Trigonal TiNb2Ru4Al from first principles

The starting structure is that of TiNbRu2 (Fm-3m), with half of the Ti replaced by Al in one ordered arrangement.

The geometry is from r2SCAN (our DFT code, 500 eV cutoff) under symmetry constraints. Values from the hybrid HSE06 (our DFT code), PBEsol (our DFT code) and the machine-learned potential PET-OMat-S follow a separate relaxation.

Computing times, on virtual CPUs of a shared AMD EPYC server
Method | k-points | One run
r2SCAN (our DFT code) | 10×10×10 | 80 s on 1 CPU
PBEsol (our DFT code) | 10×10×10 | 65 s on 1 CPU
MS2 (VASP) | 10×10×10 | not given
MS-PBEl (VASP) | 10×10×10 | not given
HSE06 (our DFT code) | 8×8×8 | 36 s on 8 CPUs
PET-OMat-S | n/a | under 1 s on 1 CPU
PBEsol+DMFT (w2dynamics) | 10×10×10 | not given
One run is the wall time to compute the 8-atom cell from scratch, at fixed geometry with those k-points, plus any analysis of its bands, orbitals and charges, which differs between methods. DMFT's k-points and times are for primitive cells, which can have fewer atoms, and one run covers its bands and all the iterations of its loop.

HSE06 tends to make a metal's bands too wide and its moments too large, so a GGA is often nearer to measurement. The density of states is a broadened average over interpolated bands, and can be 20% or more from the value at the Fermi level itself.

The crystal is trigonal (R-3m). Its primitive cell in POSCAR format:
TiNb2Ru4Al
1.0
-2.1839 3.7826 0
2.1839 3.7826 0
2.1839 -1.2609 -7.1754
Al Ti Nb Ru
1 1 2 4
Direct
0 0 0
0 0.5 0.5
0.5032 0.7484 0.7549
0.4968 0.2516 0.2451
0.2495 0.3752 0.8743
0.7499 0.125 0.6249
0.2501 0.875 0.3751
0.7505 0.6248 0.1257

At 0 K, PBEsol finds no imaginary vibration at the zone centre.

Property | r2SCAN | HSE06 | PBEsol | PET-OMat-S
Formation energy (eV/atom) | −0.650 | −0.805 | −0.558 | −0.529
Volume per atom (Å³) | 14.82 | 14.61 | 14.58 | 15.15
Bulk modulus (GPa) | 245 | 259 | 248 | 213
Density of states at E_F (states/eV per atom) | 0.36 | 0.21 | 0.40 | n/a
Shear modulus (GPa) | 120 | 139 | 114 | 91
Debye temperature from elasticity (K) | 485 | 521 | 472 | 425
Highest phonon at Γ (cm⁻¹) | n/a | 311 | 308 | 287

It has no band gap in r2SCAN, and the states at the Fermi level are mainly Ru d, Nb d and Ti d. It has none in HSE06 either. Dynamical mean-field theory (PBEsol+DMFT in w2dynamics; U = 3 eV and J = 0.48 eV on Nb d; U = 4.7 eV and J = 0.62 eV on Ru d; U = 3.7 eV and J = 0.57 eV on Ti d) describes the paramagnet at 600 K. Such results depend on U and J. The paramagnet is a Fermi liquid. It has a mass enhancement of 1.1 and no large unscreened d moment.